Relaxed structures: CdHgSeTe

Biaxial strain was applied to CdHgSeTe in the (0001) plane. Positive strain is tensile. Indices refer to the conventional cell of the ordered crystal (R3m). The atoms and the rest of the lattice relaxed, so that the only stress is the imposed one.

CdHgSeTe (R3m), +1% biaxial strain in the (0001) plane, relaxed in PBE (VASP):
{"group": "R3m", "cell": {"a": 4.599, "c": 22.104}, "sites": [["Cd", "3a", 0, 0, 0.9943], ["Hg", "3a", 0, 0, 0.504], ["Se", "3a", 0, 0, 0.6271], ["Te", "3a", 0, 0, 0.1246]]}

CdHgSeTe (R3m), +2% biaxial strain in the (0001) plane, relaxed in PBE (VASP):
{"group": "R3m", "cell": {"a": 4.645, "c": 21.937}, "sites": [["Cd", "3a", 0, 0, 0.9939], ["Hg", "3a", 0, 0, 0.5034], ["Se", "3a", 0, 0, 0.6276], ["Te", "3a", 0, 0, 0.1251]]}

CdHgSeTe (R3m), +3% biaxial strain in the (0001) plane, relaxed in PBE (VASP):
{"group": "R3m", "cell": {"a": 4.69, "c": 21.778}, "sites": [["Cd", "3a", 0, 0, 0.9935], ["Hg", "3a", 0, 0, 0.5028], ["Se", "3a", 0, 0, 0.6281], ["Te", "3a", 0, 0, 0.1256]]}

CdHgSeTe (R3m), +3% biaxial strain in the (0001) plane, other dimensions held, relaxed in PBE (VASP):
{"group": "R3m", "cell": {"a": 4.69, "c": 22.277}, "sites": [["Cd", "3a", 0, 0, 0.9944], ["Hg", "3a", 0, 0, 0.5035], ["Se", "3a", 0, 0, 0.627], ["Te", "3a", 0, 0, 0.1251]]}
